Mn4Te3Se (R-3m)

Mn4Te3Se was built from CaSe (Fm-3m) by replacing 75% of the Se by Te in an ordered pattern, then replacing Ca by Mn.

Method
GPAW relaxed the cell in PBEsol, with GPAW's PBE PAW data sets, plane waves to 450 eV, Gaussian smearing of 0.02 eV. That geometry also served for PBE (Quantum ESPRESSO). A copy was also relaxed with the machine-learned potential MACE-MPA-0.

Computing times, on virtual CPUs of a shared server
Method | k-points | One run
PBEsol (GPAW) | 5×5×5 | 4.2 min on 8 CPUs
PBE (Quantum ESPRESSO) | 5×5×5 | not given
MACE-MPA-0 | n/a | under 1 s on 1 CPU
One run is the wall time to compute the 16-atom cell from scratch, at fixed geometry with those k-points, plus any analysis of its bands, orbitals and charges, which differs between methods.

To within 0.02 Å, the relaxed crystal has the higher symmetry Pm-3m. In a test of crystals so near a higher symmetry, about one in twenty had stopped over 1 meV per atom short of its minimum. Spin-orbit coupling is left out of the properties listed below, though the crystal holds Te. The formation energy's elemental references include antiferromagnetic fcc Mn. Bulk Mn4Te3Se was computed with one antiparallel order, which can lower its symmetry. At its relaxed geometry under PBEsol, the parallel order ends about 65 meV per magnetic atom higher, and no other order was tried.

Structure
data_Mn4Te3Se
_symmetry_space_group_name_H-M 'R-3m'
_symmetry_Int_Tables_number 166
_cell_length_a 7.893
_cell_length_b 7.893
_cell_length_c 9.645
_cell_angle_alpha 90
_cell_angle_beta 90
_cell_angle_gamma 120
loop_
_atom_site_label
_atom_site_fract_x
_atom_site_fract_y
_atom_site_fract_z
Mn1 0 0.5 0.5
Mn2 0 0 0.5
Te1 0 0.5 0
Se1 0 0 0

Stability
At 0 K, MACE-MPA-0 finds no imaginary vibration at the zone centre. In PBEsol it is unstable against its elements.

Properties
Method | Band gap (eV) | Formation energy (eV/atom) | Volume per atom (Å³) | Bulk modulus (GPa)
PBEsol | 0.27 | 0.027 | 21.68 | n/a
MACE-MPA-0 | n/a | −0.151 | 23.19 | 45
PBE | 0.30 | n/a | n/a | n/a

In VASP, PBEsol gives a formation energy of −0.018 eV/atom.